Relaxed structures: MgMnF4

One point defect at a time was put into MgMnF4: F vacancy (next to 1 Mg and 2 Mn); Mg-on-Mn antisite. The perfect cell has 24 atoms. Its lattice was held, and the atoms relaxed.

MgMnF4 (Cmmm), spin-polarized, relaxed in PBE (VASP):
{"group": "Cmmm", "cell": {"a": 6.826, "b": 6.848, "c": 3.195}, "sites": [["F", "4g", 0.2068, 0.5, 0], ["F", "4j", 0, 0.1873, 0.5], ["Mg", "2a", 0, 0, 0], ["Mn", "2c", 0, 0.5, 0.5]]}

A neutral F vacancy (next to 1 Mg and 2 Mn) in MgMnF4 (Cmmm), 24-atom cell, spin-polarized, relaxed in PBE (VASP):
{"group": "Imm2", "cell": {"a": 6.848, "b": 12.781, "c": 6.826}, "sites": [["F", "2a", 0, 0, 0.2917], ["F", "2a", 0, 0, 0.7027], ["F", "2b", 0, 0.5, 0.2967], ["F", "4d", 0, 0.2516, 0.7063], ["F", "4d", 0, 0.2528, 0.2922], ["F", "8e", 0.1858, 0.3776, 0.991], ["F", "8e", 0.1895, 0.1243, 0.0022], ["Mg", "2a", 0, 0, 0.9976], ["Mg", "2b", 0, 0.5, 0.0083], ["Mg", "4d", 0, 0.2502, 0.0011], ["Mn", "4d", 0, 0.1273, 0.4941], ["Mn", "4d", 0, 0.3841, 0.5179]]}

A neutral Mg-on-Mn antisite in MgMnF4 (Cmmm), 24-atom cell, spin-polarized, relaxed in PBE (VASP):
{"group": "Immm", "cell": {"a": 6.826, "b": 6.848, "c": 12.781}, "sites": [["F", "4g", 0, 0.1943, 0], ["F", "4h", 0, 0.1884, 0.5], ["F", "8l", 0, 0.1865, 0.2512], ["F", "8m", 0.1998, 0.5, 0.1174], ["F", "8m", 0.2064, 0.5, 0.3737], ["Mg", "2d", 0, 0.5, 0], ["Mg", "4i", 0, 0, 0.124], ["Mg", "4i", 0, 0, 0.3763], ["Mn", "2b", 0, 0.5, 0.5], ["Mn", "4j", 0, 0.5, 0.2471]]}
